Monoclinic Sc4Te4Se from first principles

The starting structure is a calculated one from the Alexandria database (agm006033472).

r2SCAN: meta-GGA DFT, gave the structure
HSE06: hybrid DFT, at the r2SCAN geometry
PBEsol: plane-wave DFT, relaxed for itself
MACE-MPA-0: machine-learned potential, relaxed for itself

Computing times, on virtual CPUs of a shared Intel Xeon server
Method | k-points | One run
r2SCAN | 8×8×8 | 2.1 min on 4 CPUs
PBEsol | 8×8×8 | 1.8 min on 2 CPUs
r2SCAN+SOC | 8×8×8 | 2.5 min on 8 CPUs
HSE06 | 8×8×8 | 1.8 min on 16 CPUs
HISS | 8×8×8 | 80 s on 16 CPUs
MACE-MPA-0 | n/a | under 1 s on 1 CPU
One run is the wall time to compute the 9-atom cell from scratch, at fixed geometry with those k-points, plus any analysis of its bands, orbitals and charges, which differs between methods.

HSE06 tends to make a metal's bands too wide and its moments too large, so a GGA is often nearer to measurement. The density of states is a broadened average over interpolated bands, and can be 20% or more from the value at the Fermi level itself.

data_Sc4Te4Se
_symmetry_space_group_name_H-M 'C2/m'
_symmetry_Int_Tables_number 12
_cell_length_a 13.562
_cell_length_b 4.055
_cell_length_c 10.015
_cell_angle_alpha 90
_cell_angle_beta 120.08
_cell_angle_gamma 90
loop_
_atom_site_label
_atom_site_fract_x
_atom_site_fract_y
_atom_site_fract_z
Sc1 0.194 0 0.2944
Sc2 0.4096 0 0.0924
Se1 0 0 0
Te1 0.1955 0 0.7991
Te2 0.4012 0 0.5979

At 0 K, PBEsol finds no imaginary vibration at the zone centre.

Property | Method and value
Formation energy (eV/atom) | r2SCAN gives −1.523, PBEsol gives −1.352, MACE-MPA-0 gives −1.330
Volume per atom (Å³) | r2SCAN gives 26.48, PBEsol gives 25.07, MACE-MPA-0 gives 26.53
Bulk modulus (GPa) | PBEsol gives 54, MACE-MPA-0 gives 45
Density of states at E_F (states/eV per atom) | r2SCAN gives 0.45, HSE06 gives 0.35, PBEsol gives 0.43
Shear modulus (GPa) | PBEsol gives 37, MACE-MPA-0 gives 32
Debye temperature from elasticity (K) | PBEsol gives 288, MACE-MPA-0 gives 271
Highest phonon at Γ (cm⁻¹) | PBEsol gives 241, MACE-MPA-0 gives 209

It has no band gap in r2SCAN, and the states at the Fermi level are mainly Sc d. It has none in HSE06 or HISS either.